Crystal record: CdRuF6 (R-3)

This crystal was derived from CdRhF6 (R-3) by replacing Rh by Ru.

The geometry is from r2SCAN (our DFT code, 500 eV cutoff) under symmetry constraints. Values from PBEsol (our DFT code) and the machine-learned potential SevenNet-l3i5 follow a separate relaxation.

Computing times, on virtual CPUs of a shared AMD EPYC server
Method | k-points | One run
r2SCAN (our DFT code) | 9×9×9 | 2.1 min on 1 CPU
PBEsol (our DFT code) | 9×9×9 | 75 s on 1 CPU
r2SCAN (our DFT code, second run) | 9×9×9 | 75 s on 1 CPU
HSE06 (VASP) | 5×5×5 | not given
SevenNet-l3i5 | n/a | under 1 s on 1 CPU
One run is the wall time to compute the 8-atom cell from scratch, at fixed geometry with those k-points, plus any analysis of its bands, orbitals and charges, which differs between methods.

r2SCAN often misses the gap of magnetic compounds like this one. Bulk CdRuF6 was computed with parallel spins. At its relaxed geometry under PBEsol, the lower of two antiparallel starts ends within 15 meV per magnetic atom, so the true order is left open. A review of the runs doubts the band gap from r2SCAN (our DFT code) and r2SCAN (our DFT code, second run), as the run may have ended in a false, metastable or unconverged electronic or spin state.

The crystal is trigonal (R-3). Its primitive cell in POSCAR format:
CdRuF6
1.0
2.5694 1.4834 4.8666
-2.5694 1.4834 4.8666
0 -2.9668 4.8666
F Ru Cd
6 1 1
Direct
0.8821 0.2763 0.574
0.1179 0.7237 0.426
0.2763 0.574 0.8821
0.7237 0.426 0.1179
0.574 0.8821 0.2763
0.426 0.1179 0.7237
0.5 0.5 0.5
0 0 0

At 0 K, r2SCAN finds it unstable, with imaginary vibration at the zone centre (down to 988i cm⁻¹), though PBEsol finds no imaginary vibration at the zone centre.

Formation energy (eV/atom): r2SCAN gives −2.159, PBEsol gives −1.875, SevenNet-l3i5 gives −1.946
Spin moment per atom (μB): r2SCAN gives 0.25, PBEsol gives 0.25
Volume per atom (Å³): r2SCAN gives 13.91, PBEsol gives 14.19, SevenNet-l3i5 gives 15.67
Bulk modulus (GPa): PBEsol gives 21, SevenNet-l3i5 gives 18

It has no band gap in r2SCAN, and the states at the Fermi level are mainly Ru d. Local-orbital LDA in the program SIESTA disagrees on the volume per atom, giving 12.09 Å³. The hybrid HSE06 in our DFT code has no result, as its electronic state failed the program's own checks. PBEsol+DMFT in the program w2dynamics has no result, as its self-consistent loop didn't settle.